Relaxed structures: Cu2SiSeTe2

In Cu2SiSeTe2, a fraction x of the Si atoms was replaced by Sn. Every composition used one cell of 12 atoms with 2 of these sites, and the atoms and the lattice relaxed.

Cu2SiSeTe2 (Cmc21), relaxed in PBEsol (VASP):
{"group": "Cmc2_1", "cell": {"a": 12.248, "b": 6.967, "c": 6.65}, "sites": [["Cu", "8b", 0.156, 0.1758, 0.0006], ["Se", "4a", 0, 0.337, 0.1329], ["Si", "4a", 0, 0.3448, 0.5026], ["Te", "8b", 0.1665, 0.1704, 0.621]]}

Cu2SiSeTe2 (Cmc21), relaxed in PBEsol+D3 (GPAW):
{"group": "Cmc2_1", "cell": {"a": 12.136, "b": 6.897, "c": 6.591}, "sites": [["Cu", "8b", 0.1562, 0.1759, 0.0006], ["Se", "4a", 0, 0.337, 0.1329], ["Si", "4a", 0, 0.3439, 0.5018], ["Te", "8b", 0.1668, 0.1702, 0.6214]]}

Cu2SiSeTe2 (Cmc21), relaxed in AM05 (SIESTA):
{"group": "Cmc2_1", "cell": {"a": 12.375, "b": 7.062, "c": 6.711}, "sites": [["Cu", "8b", 0.1547, 0.1761, 0.9999], ["Se", "4a", 0, 0.3417, 0.1353], ["Si", "4a", 0, 0.3412, 0.505], ["Te", "8b", 0.1665, 0.17, 0.6193]]}

Cu4SnSiSe2Te4 (Cm), relaxed in PBEsol (VASP):
{"group": "Cm", "cell": {"a": 7.057, "b": 12.441, "c": 6.816, "beta": 90.91}, "sites": [["Cu", "4b", 0.1771, 0.1564, 0.5006], ["Cu", "4b", 0.3253, 0.3387, 0.9996], ["Se", "2a", 0.1618, 0.5, 0.0938], ["Se", "2a", 0.3094, 0, 0.6487], ["Si", "2a", 0.3355, 0, 0.0005], ["Sn", "2a", 0.1558, 0.5, 0.4957], ["Te", "4b", 0.1702, 0.1653, 0.129], ["Te", "4b", 0.3462, 0.3209, 0.6302]]}

Cu4SnSiSe2Te4 (Cm), relaxed in PBEsol+D3 (GPAW):
{"group": "Cm", "cell": {"a": 6.979, "b": 12.297, "c": 6.764, "beta": 91.31}, "sites": [["Cu", "4b", 0.1761, 0.1562, 0.5001], ["Cu", "4b", 0.3248, 0.3382, 0.9993], ["Se", "2a", 0.1625, 0.5, 0.0934], ["Se", "2a", 0.3118, 0, 0.6494], ["Si", "2a", 0.3341, 0, 0.0005], ["Sn", "2a", 0.157, 0.5, 0.4928], ["Te", "4b", 0.1698, 0.1658, 0.1302], ["Te", "4b", 0.3466, 0.3207, 0.6309]]}

Cu4SnSiSe2Te4 (Cm), relaxed in AM05 (SIESTA):
{"group": "Cm", "cell": {"a": 7.148, "b": 12.58, "c": 6.891, "beta": 91.01}, "sites": [["Cu", "4b", 0.1778, 0.156, 0.4998], ["Cu", "4b", 0.3241, 0.3388, 0.999], ["Se", "2a", 0.1577, 0.5, 0.0942], ["Se", "2a", 0.3123, 0, 0.6512], ["Si", "2a", 0.3324, 0, 0.0019], ["Sn", "2a", 0.159, 0.5, 0.4977], ["Te", "4b", 0.1696, 0.1648, 0.1277], ["Te", "4b", 0.3479, 0.3205, 0.6297]]}

Cu2SnSeTe2 (Cmc21), relaxed in PBEsol (VASP):
{"group": "Cmc2_1", "cell": {"a": 12.638, "b": 7.197, "c": 6.934}, "sites": [["Cu", "8b", 0.1614, 0.1741, 0.0016], ["Se", "4a", 0, 0.3113, 0.1063], ["Sn", "4a", 0, 0.3327, 0.4958], ["Te", "8b", 0.1785, 0.1541, 0.6367]]}

Cu2SnSeTe2 (Cmc21), relaxed in PBEsol+D3 (GPAW):
{"group": "Cmc2_1", "cell": {"a": 12.474, "b": 7.11, "c": 6.878}, "sites": [["Cu", "8b", 0.1615, 0.1767, 0.0009], ["Se", "4a", 0, 0.3163, 0.1065], ["Sn", "4a", 0, 0.3281, 0.4947], ["Te", "8b", 0.1788, 0.1511, 0.6379]]}
